Relaxed structures: ZrMoSi

In ZrMoSi at 3 GPa, every Zr atom was replaced by V or Ni. Each began in the structure of ZrMoSi, and the atoms and the lattice relaxed at 3 GPa within its symmetry.

VMoSi (P-62m), at 3 GPa, relaxed in PBEsol (GPAW):
{"group": "P-62m", "cell": {"a": 6.77, "c": 3.098}, "sites": [["Mo", "3f", 0, 0.2682, 0], ["Si", "1b", 0, 0, 0.5], ["Si", "2c", "1/3", "2/3", 0], ["V", "3g", 0, 0.6017, 0.5]]}

NiMoSi (P-62m), at 3 GPa, relaxed in PBEsol (GPAW):
{"group": "P-62m", "cell": {"a": 7.042, "c": 2.65}, "sites": [["Mo", "3f", 0, 0.2974, 0], ["Ni", "3g", 0, 0.628, 0.5], ["Si", "1b", 0, 0, 0.5], ["Si", "2c", "1/3", "2/3", 0]]}
